Relaxed structures: Sb2Te

In Sb2Te, one Sb atom in 24 (site 1 of 3) was replaced by Ca, Sc or Rh. All runs used one cell of 36 atoms, in which the atoms and the lattice relaxed.

Sb2Te (P-3m1), relaxed in r2SCAN+D3(BJ)-ATM (our DFT code):
{"group": "P-3m1", "cell": {"a": 4.31, "c": 17.862}, "sites": [["Sb", "2c", 0, 0, 0.3494], ["Sb", "2d", "1/3", "2/3", 0.5658], ["Sb", "2d", "1/3", "2/3", 0.8902], ["Te", "1a", 0, 0, 0], ["Te", "2d", "1/3", "2/3", 0.2041]]}

Sb2Te (P-3m1), relaxed in SCAN+rVV10 (VASP):
{"group": "P-3m1", "cell": {"a": 4.327, "c": 17.091}, "sites": [["Sb", "2c", 0, 0, 0.3461], ["Sb", "2d", "1/3", "2/3", 0.5631], ["Sb", "2d", "1/3", "2/3", 0.8864], ["Te", "1a", 0, 0, 0], ["Te", "2d", "1/3", "2/3", 0.2137]]}

Ca substituting for Sb (site 1 of 3) in Sb2Te (P-3m1), 1 in 24, relaxed in r2SCAN+D3(BJ) (our DFT code):
{"group": "P3m1", "cell": {"a": 8.601, "c": 17.811}, "sites": [["Ca", "1a", 0, 0, 0.3201], ["Sb", "1a", 0, 0, 0.6529], ["Sb", "1b", "1/3", "2/3", 0.5538], ["Sb", "1b", "1/3", "2/3", 0.8783], ["Sb", "1c", "2/3", "1/3", 0.0881], ["Sb", "1c", "2/3", "1/3", 0.4382], ["Sb", "3d", 0.0072, 0.5036, 0.3582], ["Sb", "3d", 0.0088, 0.5044, 0.6505], ["Sb", "3d", 0.1616, 0.3233, 0.4378], ["Sb", "3d", 0.1643, 0.3286, 0.1165], ["Sb", "3d", 0.334, 0.167, 0.8893], ["Sb", "3d", 0.335, 0.1675, 0.5692], ["Te", "1a", 0, 0, 0.0013], ["Te", "1b", "1/3", "2/3", 0.2099], ["Te", "1c", "2/3", "1/3", 0.793], ["Te", "3d", 0.0015, 0.5008, 0.0001], ["Te", "3d", 0.1653, 0.3306, 0.7923], ["Te", "3d", 0.335, 0.1675, 0.2074]]}

Ca substituting for Sb (site 1 of 3) in Sb2Te (P-3m1), 1 in 24, relaxed in rVV10 (our DFT code):
{"group": "P3m1", "cell": {"a": 8.811, "c": 18.01}, "sites": [["Ca", "1a", 0, 0, 0.3188], ["Sb", "1a", 0, 0, 0.654], ["Sb", "1b", "1/3", "2/3", 0.5552], ["Sb", "1b", "1/3", "2/3", 0.8788], ["Sb", "1c", "2/3", "1/3", 0.0905], ["Sb", "1c", "2/3", "1/3", 0.4356], ["Sb", "3d", 0.007, 0.5035, 0.3554], ["Sb", "3d", 0.0076, 0.5038, 0.6517], ["Sb", "3d", 0.1616, 0.3231, 0.4353], ["Sb", "3d", 0.1646, 0.3292, 0.1175], ["Sb", "3d", 0.3338, 0.1669, 0.8889], ["Sb", "3d", 0.3349, 0.1674, 0.5698], ["Te", "1a", 0, 0, 0.0016], ["Te", "1b", "1/3", "2/3", 0.2108], ["Te", "1c", "2/3", "1/3", 0.7925], ["Te", "3d", 0.001, 0.5005, 0.0011], ["Te", "3d", 0.1656, 0.3313, 0.7921], ["Te", "3d", 0.3352, 0.1676, 0.209]]}

Ca substituting for Sb (site 1 of 3) in Sb2Te (P-3m1), 1 in 24, relaxed in r2SCAN+D3(BJ)-ATM (our DFT code):
{"group": "P3m1", "cell": {"a": 8.611, "c": 17.877}, "sites": [["Ca", "1a", 0, 0, 0.32], ["Sb", "1a", 0, 0, 0.6527], ["Sb", "1b", "1/3", "2/3", 0.5538], ["Sb", "1b", "1/3", "2/3", 0.8781], ["Sb", "1c", "2/3", "1/3", 0.0875], ["Sb", "1c", "2/3", "1/3", 0.4381], ["Sb", "3d", 0.0072, 0.5036, 0.3585], ["Sb", "3d", 0.0089, 0.5045, 0.6502], ["Sb", "3d", 0.1617, 0.3233, 0.4376], ["Sb", "3d", 0.1642, 0.3283, 0.1165], ["Sb", "3d", 0.334, 0.167, 0.8897], ["Sb", "3d", 0.335, 0.1675, 0.5694], ["Te", "1a", 0, 0, 0.0014], ["Te", "1b", "1/3", "2/3", 0.2094], ["Te", "1c", "2/3", "1/3", 0.7938], ["Te", "3d", 0.0013, 0.5006, 0.0001], ["Te", "3d", 0.1652, 0.3304, 0.7929], ["Te", "3d", 0.3346, 0.1673, 0.2069]]}

Ca substituting for Sb (site 1 of 3) in Sb2Te (P-3m1), 1 in 24, relaxed in SCAN+rVV10 (VASP):
{"group": "P3m1", "cell": {"a": 8.643, "c": 17.205}, "sites": [["Ca", "1a", 0, 0, 0.3232], ["Sb", "1a", 0, 0, 0.6566], ["Sb", "1b", "1/3", "2/3", 0.5548], ["Sb", "1b", "1/3", "2/3", 0.8793], ["Sb", "1c", "2/3", "1/3", 0.0913], ["Sb", "1c", "2/3", "1/3", 0.4401], ["Sb", "3d", 0.005, 0.5025, 0.6554], ["Sb", "3d", 0.0072, 0.5036, 0.3545], ["Sb", "3d", 0.1643, 0.3287, 0.4424], ["Sb", "3d", 0.1653, 0.3305, 0.1169], ["Sb", "3d", 0.3332, 0.1666, 0.8846], ["Sb", "3d", 0.3354, 0.1677, 0.5674], ["Te", "1a", 0, 0, 0], ["Te", "1b", "1/3", "2/3", 0.2165], ["Te", "1c", "2/3", "1/3", 0.7834], ["Te", "3d", 0.0029, 0.5014, 0.9993], ["Te", "3d", 0.1662, 0.3323, 0.7848], ["Te", "3d", 0.3378, 0.1689, 0.213]]}

Ca substituting for Sb (site 1 of 3) in Sb2Te (P-3m1), 1 in 24, relaxed in HSE06+D3(BJ) (our DFT code):
{"group": "P3m1", "cell": {"a": 8.44, "c": 17.283}, "sites": [["Ca", "1a", 0, 0, 0.3204], ["Sb", "1a", 0, 0, 0.6541], ["Sb", "1b", "1/3", "2/3", 0.5527], ["Sb", "1b", "1/3", "2/3", 0.8773], ["Sb", "1c", "2/3", "1/3", 0.0893], ["Sb", "1c", "2/3", "1/3", 0.4385], ["Sb", "3d", 0.0075, 0.5038, 0.3561], ["Sb", "3d", 0.0093, 0.5046, 0.6527], ["Sb", "3d", 0.1608, 0.3216, 0.4395], ["Sb", "3d", 0.1644, 0.3289, 0.1182], ["Sb", "3d", 0.3342, 0.1671, 0.8871], ["Sb", "3d", 0.3358, 0.1679, 0.5683], ["Te", "1a", 0, 0, 0.0012], ["Te", "1b", "1/3", "2/3", 0.2143], ["Te", "1c", "2/3", "1/3", 0.7875], ["Te", "3d", 0.0043, 0.5021, 0.0002], ["Te", "3d", 0.1651, 0.3303, 0.7881], ["Te", "3d", 0.3411, 0.1705, 0.2115]]}

Sc substituting for Sb (site 1 of 3) in Sb2Te (P-3m1), 1 in 24, relaxed in r2SCAN+D3(BJ) (our DFT code):
{"group": "P3m1", "cell": {"a": 8.623, "c": 17.493}, "sites": [["Sb", "1a", 0, 0, 0.651], ["Sb", "1b", "1/3", "2/3", 0.5576], ["Sb", "1b", "1/3", "2/3", 0.8787], ["Sb", "1c", "2/3", "1/3", 0.089], ["Sb", "1c", "2/3", "1/3", 0.4361], ["Sb", "3d", 0.0046, 0.5023, 0.3533], ["Sb", "3d", 0.005, 0.5025, 0.6491], ["Sb", "3d", 0.1543, 0.3086, 0.4282], ["Sb", "3d", 0.1639, 0.3277, 0.1214], ["Sb", "3d", 0.3321, 0.1661, 0.8904], ["Sb", "3d", 0.3327, 0.1664, 0.5648], ["Sc", "1a", 0, 0, 0.3171], ["Te", "1a", 0, 0, 0.0038], ["Te", "1b", "1/3", "2/3", 0.2136], ["Te", "1c", "2/3", "1/3", 0.7947], ["Te", "3d", 0.0026, 0.5013, 0.0034], ["Te", "3d", 0.1651, 0.3303, 0.7919], ["Te", "3d", 0.327, 0.1635, 0.2169]]}

Sc substituting for Sb (site 1 of 3) in Sb2Te (P-3m1), 1 in 24, relaxed in rVV10 (our DFT code):
{"group": "P3m1", "cell": {"a": 8.822, "c": 17.782}, "sites": [["Sb", "1a", 0, 0, 0.6526], ["Sb", "1b", "1/3", "2/3", 0.5589], ["Sb", "1b", "1/3", "2/3", 0.8785], ["Sb", "1c", "2/3", "1/3", 0.0917], ["Sb", "1c", "2/3", "1/3", 0.435], ["Sb", "3d", 0.0041, 0.5021, 0.3522], ["Sb", "3d", 0.0048, 0.5024, 0.6505], ["Sb", "3d", 0.1536, 0.3072, 0.4266], ["Sb", "3d", 0.1642, 0.3284, 0.1211], ["Sb", "3d", 0.3322, 0.1661, 0.8895], ["Sb", "3d", 0.3324, 0.1662, 0.5663], ["Sc", "1a", 0, 0, 0.316], ["Te", "1a", 0, 0, 0.0033], ["Te", "1b", "1/3", "2/3", 0.213], ["Te", "1c", "2/3", "1/3", 0.7939], ["Te", "3d", 0.001, 0.5005, 0.0042], ["Te", "3d", 0.1655, 0.331, 0.7916], ["Te", "3d", 0.3257, 0.1629, 0.217]]}

Sc substituting for Sb (site 1 of 3) in Sb2Te (P-3m1), 1 in 24, relaxed in r2SCAN+D3(BJ)-ATM (our DFT code):
{"group": "P3m1", "cell": {"a": 8.634, "c": 17.553}, "sites": [["Sb", "1a", 0, 0, 0.6507], ["Sb", "1b", "1/3", "2/3", 0.5578], ["Sb", "1b", "1/3", "2/3", 0.8785], ["Sb", "1c", "2/3", "1/3", 0.0885], ["Sb", "1c", "2/3", "1/3", 0.4359], ["Sb", "3d", 0.0046, 0.5023, 0.3534], ["Sb", "3d", 0.0049, 0.5025, 0.6489], ["Sb", "3d", 0.1543, 0.3087, 0.4279], ["Sb", "3d", 0.1638, 0.3275, 0.1216], ["Sb", "3d", 0.3321, 0.166, 0.8908], ["Sb", "3d", 0.3327, 0.1664, 0.5648], ["Sc", "1a", 0, 0, 0.317], ["Te", "1a", 0, 0, 0.0039], ["Te", "1b", "1/3", "2/3", 0.2133], ["Te", "1c", "2/3", "1/3", 0.7954], ["Te", "3d", 0.0023, 0.5012, 0.0034], ["Te", "3d", 0.1651, 0.3302, 0.7924], ["Te", "3d", 0.3266, 0.1633, 0.2166]]}

Sc substituting for Sb (site 1 of 3) in Sb2Te (P-3m1), 1 in 24, relaxed in SCAN+rVV10 (VASP):
{"group": "P3m1", "cell": {"a": 8.642, "c": 17.001}, "sites": [["Sb", "1a", 0, 0, 0.6557], ["Sb", "1b", "1/3", "2/3", 0.5552], ["Sb", "1b", "1/3", "2/3", 0.8799], ["Sb", "1c", "2/3", "1/3", 0.0924], ["Sb", "1c", "2/3", "1/3", 0.4397], ["Sb", "3d", 0.0048, 0.5024, 0.3518], ["Sb", "3d", 0.0056, 0.5028, 0.6531], ["Sb", "3d", 0.1554, 0.3108, 0.4337], ["Sb", "3d", 0.1646, 0.3292, 0.1205], ["Sb", "3d", 0.3323, 0.1661, 0.8856], ["Sb", "3d", 0.3328, 0.1664, 0.5641], ["Sc", "1a", 0, 0, 0.3194], ["Te", "1a", 0, 0, 0.0021], ["Te", "1b", "1/3", "2/3", 0.2185], ["Te", "1c", "2/3", "1/3", 0.7854], ["Te", "3d", 0.0038, 0.5019, 0.0021], ["Te", "3d", 0.166, 0.332, 0.7846], ["Te", "3d", 0.3299, 0.1649, 0.2216]]}

Sc substituting for Sb (site 1 of 3) in Sb2Te (P-3m1), 1 in 24, relaxed in HSE06+D3(BJ) (our DFT code):
{"group": "P3m1", "cell": {"a": 8.468, "c": 16.99}, "sites": [["Sb", "1a", 0, 0, 0.653], ["Sb", "1b", "1/3", "2/3", 0.5555], ["Sb", "1b", "1/3", "2/3", 0.878], ["Sb", "1c", "2/3", "1/3", 0.0903], ["Sb", "1c", "2/3", "1/3", 0.4381], ["Sb", "3d", 0.0052, 0.5026, 0.3533], ["Sb", "3d", 0.0062, 0.5031, 0.6511], ["Sb", "3d", 0.1535, 0.307, 0.4313], ["Sb", "3d", 0.1642, 0.3283, 0.1217], ["Sb", "3d", 0.3325, 0.1662, 0.8878], ["Sb", "3d", 0.3332, 0.1666, 0.5645], ["Sc", "1a", 0, 0, 0.3175], ["Te", "1a", 0, 0, 0.003], ["Te", "1b", "1/3", "2/3", 0.2167], ["Te", "1c", "2/3", "1/3", 0.7891], ["Te", "3d", 0.0054, 0.5027, 0.0028], ["Te", "3d", 0.1651, 0.3302, 0.7877], ["Te", "3d", 0.3323, 0.1661, 0.2194]]}

Rh substituting for Sb (site 1 of 3) in Sb2Te (P-3m1), 1 in 24, relaxed in r2SCAN+D3(BJ) (our DFT code):
{"group": "P3m1", "cell": {"a": 8.526, "c": 17.505}, "sites": [["Rh", "1a", 0, 0, 0.3264], ["Sb", "1a", 0, 0, 0.6482], ["Sb", "1b", "1/3", "2/3", 0.5535], ["Sb", "1b", "1/3", "2/3", 0.8866], ["Sb", "1c", "2/3", "1/3", 0.1112], ["Sb", "1c", "2/3", "1/3", 0.4308], ["Sb", "3d", 0.0037, 0.5018, 0.3475], ["Sb", "3d", 0.0053, 0.5027, 0.6453], ["Sb", "3d", 0.144, 0.2881, 0.4177], ["Sb", "3d", 0.1634, 0.3268, 0.1218], ["Sb", "3d", 0.3316, 0.1658, 0.5593], ["Sb", "3d", 0.3349, 0.1675, 0.8939], ["Te", "1a", 0, 0, 0.0045], ["Te", "1b", "1/3", "2/3", 0.214], ["Te", "1c", "2/3", "1/3", 0.795], ["Te", "3d", 0.1665, 0.3331, 0.7934], ["Te", "3d", 0.3084, 0.1542, 0.2243], ["Te", "3d", 0.5021, 0.0043, 0.0068]]}

Rh substituting for Sb (site 1 of 3) in Sb2Te (P-3m1), 1 in 24, relaxed in rVV10 (our DFT code):
{"group": "P3m1", "cell": {"a": 8.741, "c": 17.777}, "sites": [["Rh", "1a", 0, 0, 0.327], ["Sb", "1a", 0, 0, 0.6513], ["Sb", "1b", "1/3", "2/3", 0.5563], ["Sb", "1b", "1/3", "2/3", 0.8852], ["Sb", "1c", "2/3", "1/3", 0.1109], ["Sb", "1c", "2/3", "1/3", 0.4305], ["Sb", "3d", 0.0032, 0.5016, 0.3474], ["Sb", "3d", 0.005, 0.5025, 0.6479], ["Sb", "3d", 0.1441, 0.2882, 0.4179], ["Sb", "3d", 0.1638, 0.3276, 0.1208], ["Sb", "3d", 0.331, 0.1655, 0.5622], ["Sb", "3d", 0.335, 0.1675, 0.8922], ["Te", "1a", 0, 0, 0.0034], ["Te", "1b", "1/3", "2/3", 0.2128], ["Te", "1c", "2/3", "1/3", 0.7936], ["Te", "3d", 0.1666, 0.3332, 0.7925], ["Te", "3d", 0.308, 0.154, 0.2227], ["Te", "3d", 0.5027, 0.0054, 0.006]]}

Rh substituting for Sb (site 1 of 3) in Sb2Te (P-3m1), 1 in 24, relaxed in r2SCAN+D3(BJ)-ATM (our DFT code):
{"group": "P3m1", "cell": {"a": 8.538, "c": 17.579}, "sites": [["Rh", "1a", 0, 0, 0.3261], ["Sb", "1a", 0, 0, 0.6474], ["Sb", "1b", "1/3", "2/3", 0.5538], ["Sb", "1b", "1/3", "2/3", 0.8855], ["Sb", "1c", "2/3", "1/3", 0.1094], ["Sb", "1c", "2/3", "1/3", 0.4303], ["Sb", "3d", 0.0037, 0.5019, 0.3474], ["Sb", "3d", 0.0052, 0.5026, 0.6449], ["Sb", "3d", 0.1439, 0.2878, 0.4172], ["Sb", "3d", 0.1631, 0.3263, 0.1224], ["Sb", "3d", 0.3318, 0.1659, 0.5592], ["Sb", "3d", 0.335, 0.1675, 0.8947], ["Te", "1a", 0, 0, 0.0049], ["Te", "1b", "1/3", "2/3", 0.2139], ["Te", "1c", "2/3", "1/3", 0.7962], ["Te", "3d", 0.1663, 0.3325, 0.7942], ["Te", "3d", 0.3084, 0.1542, 0.224], ["Te", "3d", 0.5021, 0.0041, 0.0069]]}

Rh substituting for Sb (site 1 of 3) in Sb2Te (P-3m1), 1 in 24, relaxed in SCAN+rVV10 (VASP):
{"group": "P3m1", "cell": {"a": 8.555, "c": 16.893}, "sites": [["Rh", "1a", 0, 0, 0.3282], ["Sb", "1a", 0, 0, 0.6565], ["Sb", "1b", "1/3", "2/3", 0.5516], ["Sb", "1b", "1/3", "2/3", 0.8933], ["Sb", "1c", "2/3", "1/3", 0.1213], ["Sb", "1c", "2/3", "1/3", 0.4368], ["Sb", "3d", 0.0026, 0.5013, 0.3467], ["Sb", "3d", 0.0065, 0.5033, 0.6498], ["Sb", "3d", 0.1432, 0.2864, 0.4221], ["Sb", "3d", 0.1647, 0.3293, 0.1192], ["Sb", "3d", 0.3289, 0.1644, 0.5592], ["Sb", "3d", 0.3343, 0.1671, 0.8866], ["Te", "1a", 0, 0, 0.0009], ["Te", "1b", "1/3", "2/3", 0.2181], ["Te", "1c", "2/3", "1/3", 0.7826], ["Te", "3d", 0.1683, 0.3366, 0.7844], ["Te", "3d", 0.3049, 0.1525, 0.2299], ["Te", "3d", 0.5029, 0.0059, 0.0058]]}

Rh substituting for Sb (site 1 of 3) in Sb2Te (P-3m1), 1 in 24, relaxed in HSE06+D3(BJ) (our DFT code):
{"group": "P3m1", "cell": {"a": 8.374, "c": 16.934}, "sites": [["Rh", "1a", 0, 0, 0.3273], ["Sb", "1a", 0, 0, 0.6523], ["Sb", "1b", "1/3", "2/3", 0.5493], ["Sb", "1b", "1/3", "2/3", 0.8898], ["Sb", "1c", "2/3", "1/3", 0.1175], ["Sb", "1c", "2/3", "1/3", 0.4344], ["Sb", "3d", 0.0041, 0.5021, 0.3483], ["Sb", "3d", 0.0079, 0.504, 0.6471], ["Sb", "3d", 0.1447, 0.2893, 0.4221], ["Sb", "3d", 0.1641, 0.3282, 0.1205], ["Sb", "3d", 0.3311, 0.1656, 0.5598], ["Sb", "3d", 0.3345, 0.1673, 0.8889], ["Te", "1a", 0, 0, 0.0023], ["Te", "1b", "1/3", "2/3", 0.2163], ["Te", "1c", "2/3", "1/3", 0.7866], ["Te", "3d", 0.1675, 0.3349, 0.7881], ["Te", "3d", 0.3094, 0.1547, 0.2269], ["Te", "3d", 0.5021, 0.0042, 0.0062]]}
